Relaxed structures: Ru

In pure Ru, every Ru atom was replaced by Fe, Pd or Ir. Each began in the structure of Ru, and the atoms and the lattice relaxed within its symmetry.

Ru (P63/mmc), relaxed in vdW-DF-cx (SIESTA):
{"group": "P6_3/mmc", "cell": {"a": 2.706, "c": 4.265}, "sites": [["Ru", "2c", "1/3", "2/3", 0.25]]}

Fe (P63/mmc), relaxed in vdW-DF3-opt1 (Quantum ESPRESSO):
{"group": "P6_3/mmc", "cell": {"a": 2.432, "c": 3.842}, "sites": [["Fe", "2c", "1/3", "2/3", 0.25]]}

Pd (P63/mmc), relaxed in vdW-DF3-opt1 (Quantum ESPRESSO):
{"group": "P6_3/mmc", "cell": {"a": 2.735, "c": 4.589}, "sites": [["Pd", "2c", "1/3", "2/3", 0.25]]}

Ir (P63/mmc), relaxed in vdW-DF3-opt1 (Quantum ESPRESSO):
{"group": "P6_3/mmc", "cell": {"a": 2.733, "c": 4.424}, "sites": [["Ir", "2c", "1/3", "2/3", 0.25]]}

Ir (P63/mmc), relaxed in LDA (VASP):
{"group": "P6_3/mmc", "cell": {"a": 2.715, "c": 4.398}, "sites": [["Ir", "2c", "1/3", "2/3", 0.25]]}

Ir (P63/mmc), relaxed in HSE06 (VASP):
{"group": "P6_3/mmc", "cell": {"a": 2.725, "c": 4.39}, "sites": [["Ir", "2c", "1/3", "2/3", 0.25]]}

Ir (P63/mmc), relaxed in vdW-DF-cx (SIESTA):
{"group": "P6_3/mmc", "cell": {"a": 2.731, "c": 4.422}, "sites": [["Ir", "2c", "1/3", "2/3", 0.25]]}
